Relaxed structures: RuFeRhGa

In RuFeRhGa, one Ru atom in 8 was replaced by Mn or Ag. All runs used one cell of 32 atoms, in which the atoms and the lattice relaxed.

Mn substituting for Ru in RuFeRhGa (F-43m), 1 in 8, spin-polarized, relaxed in PBEsol:
{"group": "F-43m", "cell": {"a": 11.864}, "sites": [["Fe", "16e", 0.1254, 0.1254, 0.1254], ["Fe", "16e", 0.1255, 0.1255, 0.6255], ["Ga", "16e", 0.1247, 0.1247, 0.3753], ["Ga", "16e", 0.1249, 0.1249, 0.8751], ["Mn", "4d", 0.25, 0.25, 0.75], ["Rh", "4a", 0, 0, 0], ["Rh", "4b", 0, 0, 0.5], ["Rh", "24g", 0.0015, 0.25, 0.75], ["Ru", "4c", 0.25, 0.25, 0.25], ["Ru", "24f", 0, 0, 0.2496]]}

Ag substituting for Ru in RuFeRhGa (F-43m), 1 in 8, spin-polarized, relaxed in PBEsol:
{"group": "F-43m", "cell": {"a": 11.913}, "sites": [["Ag", "4d", 0.25, 0.25, 0.75], ["Fe", "16e", 0.1224, 0.1224, 0.6224], ["Fe", "16e", 0.1253, 0.1253, 0.1253], ["Ga", "16e", 0.1228, 0.1228, 0.8772], ["Ga", "16e", 0.1254, 0.1254, 0.3746], ["Rh", "4a", 0, 0, 0], ["Rh", "4b", 0, 0, 0.5], ["Rh", "24g", 0.001, 0.25, 0.75], ["Ru", "4c", 0.25, 0.25, 0.25], ["Ru", "24f", 0, 0, 0.2499]]}
